Relaxed structures: HfV2C2

A uniaxial stress strained HfV2C2 along [11-20]. Positive strain is tensile. Indices refer to the conventional cell of the ordered crystal (R-3m). The atoms and the rest of the lattice relaxed, so that the only stress is the imposed one.

HfV2C2 (R-3m), -3% uniaxial strain along [11-20], relaxed in r2SCAN (VASP):
{"group": "C2/m", "cell": {"a": 5.314, "b": 2.959, "c": 7.463, "beta": 104.29}, "sites": [["C", "4i", 0.0986, 0.5, 0.7973], ["Hf", "2a", 0, 0, 0], ["V", "4i", 0.2165, 0, 0.6541]]}

HfV2C2 (R-3m), -3% uniaxial strain along [11-20], relaxed in PBEsol (VASP):
{"group": "C2/m", "cell": {"a": 5.281, "b": 2.941, "c": 7.422, "beta": 104.34}, "sites": [["C", "4i", 0.0982, 0.5, 0.7966], ["Hf", "2a", 0, 0, 0], ["V", "4i", 0.2172, 0, 0.654]]}

HfV2C2 (R-3m), -1.5% uniaxial strain along [11-20], relaxed in r2SCAN (VASP):
{"group": "C2/m", "cell": {"a": 5.299, "b": 3.005, "c": 7.43, "beta": 104.03}, "sites": [["C", "4i", 0.0989, 0.5, 0.7976], ["Hf", "2a", 0, 0, 0], ["V", "4i", 0.2174, 0, 0.6547]]}

HfV2C2 (R-3m), -1.5% uniaxial strain along [11-20], relaxed in PBEsol (VASP):
{"group": "C2/m", "cell": {"a": 5.267, "b": 2.986, "c": 7.385, "beta": 104.01}, "sites": [["C", "4i", 0.0989, 0.5, 0.7968], ["Hf", "2a", 0, 0, 0], ["V", "4i", 0.2184, 0, 0.6547]]}

HfV2C2 (R-3m), +1.5% uniaxial strain along [11-20], relaxed in r2SCAN (VASP):
{"group": "C2/m", "cell": {"a": 5.269, "b": 3.097, "c": 7.364, "beta": 103.54}, "sites": [["C", "4i", 0.0996, 0.5, 0.798], ["Hf", "2a", 0, 0, 0], ["V", "4i", 0.2195, 0, 0.6559]]}

HfV2C2 (R-3m), +1.5% uniaxial strain along [11-20], relaxed in PBEsol (VASP):
{"group": "C2/m", "cell": {"a": 5.236, "b": 3.077, "c": 7.317, "beta": 103.57}, "sites": [["C", "4i", 0.0991, 0.5, 0.7971], ["Hf", "2a", 0, 0, 0], ["V", "4i", 0.2185, 0, 0.656]]}

HfV2C2 (R-3m), +3% uniaxial strain along [11-20], relaxed in r2SCAN (VASP):
{"group": "C2/m", "cell": {"a": 5.255, "b": 3.142, "c": 7.331, "beta": 103.32}, "sites": [["C", "4i", 0.1, 0.5, 0.7981], ["Hf", "2a", 0, 0, 0], ["V", "4i", 0.2208, 0, 0.6564]]}

HfV2C2 (R-3m), +3% uniaxial strain along [11-20], relaxed in PBEsol (VASP):
{"group": "C2/m", "cell": {"a": 5.223, "b": 3.123, "c": 7.282, "beta": 103.36}, "sites": [["C", "4i", 0.0993, 0.5, 0.7972], ["Hf", "2a", 0, 0, 0], ["V", "4i", 0.2191, 0, 0.6566]]}

HfV2C2 (R-3m), +3% uniaxial strain along [11-20], other dimensions held, relaxed in r2SCAN (VASP):
{"group": "C2/m", "cell": {"a": 5.284, "b": 3.142, "c": 7.398, "beta": 103.77}, "sites": [["C", "4i", 0.0987, 0.5, 0.7985], ["Hf", "2a", 0, 0, 0], ["V", "4i", 0.2179, 0, 0.6575]]}

HfV2C2 (R-3m), +3% uniaxial strain along [11-20], other dimensions held, relaxed in PBEsol (VASP):
{"group": "C2/m", "cell": {"a": 5.251, "b": 3.123, "c": 7.351, "beta": 103.78}, "sites": [["C", "4i", 0.0981, 0.5, 0.7977], ["Hf", "2a", 0, 0, 0], ["V", "4i", 0.2167, 0, 0.6578]]}
